Tetragonal AuAg2SiSe4 from first principles

The starting structure is a calculated one from the Alexandria database (agm004786007).

Our DFT code relaxed the cell in r2SCAN, with our DFT code's soft PAW datasets, plane waves to 500 eV, Gaussian smearing of 0.1 eV. That geometry also served for the hybrid HSE06 (our DFT code). A copy was also relaxed with PBEsol (our DFT code) and the machine-learned potential PET-MAD-S 1.6.

Computing times, on virtual CPUs of a shared AMD EPYC server
Method | k-points | One run
r2SCAN (our DFT code) | 8×8×8 | 2.6 min on 1 CPU
r2SCAN (VASP) | 8×8×8 | not given
PBEsol (our DFT code) | 8×8×8 | 90 s on 1 CPU
r2SCAN+SOC (our DFT code) | 8×8×8 | 1.7 min on 2 CPUs
HSE06 (our DFT code) | 8×8×8 | 68 s on 16 CPUs
PET-MAD-S 1.6 | n/a | under 1 s on 1 CPU
One run is the wall time to compute the 8-atom cell from scratch, at fixed geometry with those k-points, plus any analysis of its bands, orbitals and charges, which differs between methods.

HSE06 tends to make a metal's bands too wide and its moments too large, so a GGA is often nearer to measurement. The density of states is a broadened average over interpolated bands, and can be 20% or more from the value at the Fermi level itself.

Property | r2SCAN | HSE06 | PBEsol | PET-MAD-S 1.6
Formation energy (eV/atom) | −0.201 | n/a | −0.127 | −0.195
Volume per atom (Å³) | 24.86 | n/a | 24.10 | 24.87
Bulk modulus (GPa) | n/a | n/a | 65 | 54
Density of states at E_F (states/eV per atom) | 0.65 | 0.57 | 0.65 | n/a
Shear modulus (GPa) | n/a | n/a | 14 | 11
Debye temperature from elasticity (K) | n/a | n/a | 170 | 155
Highest phonon at Γ (cm⁻¹) | n/a | n/a | 380 | 377

It has no band gap in r2SCAN. It has none in HSE06 either.

At 0 K, PBEsol finds no imaginary vibration at the zone centre, though PET-MAD-S 1.6 finds a vibration that is very soft or unstable.

The crystal is tetragonal (I-42m). Its primitive cell in fractional coordinates:
a, b, c = 7.152, 7.152, 7.152 Å; α, β, γ = 131.85°, 131.85°, 70.46°
Si 0.5 0.5 0
Se 0.1605 0.1605 0.546
Se 0.8395 0.3855 0
Se 0.6145 0.6145 0.454
Se 0.3855 0.8395 0
Ag 0.75 0.25 0.5
Ag 0.25 0.75 0.5
Au 0 0 0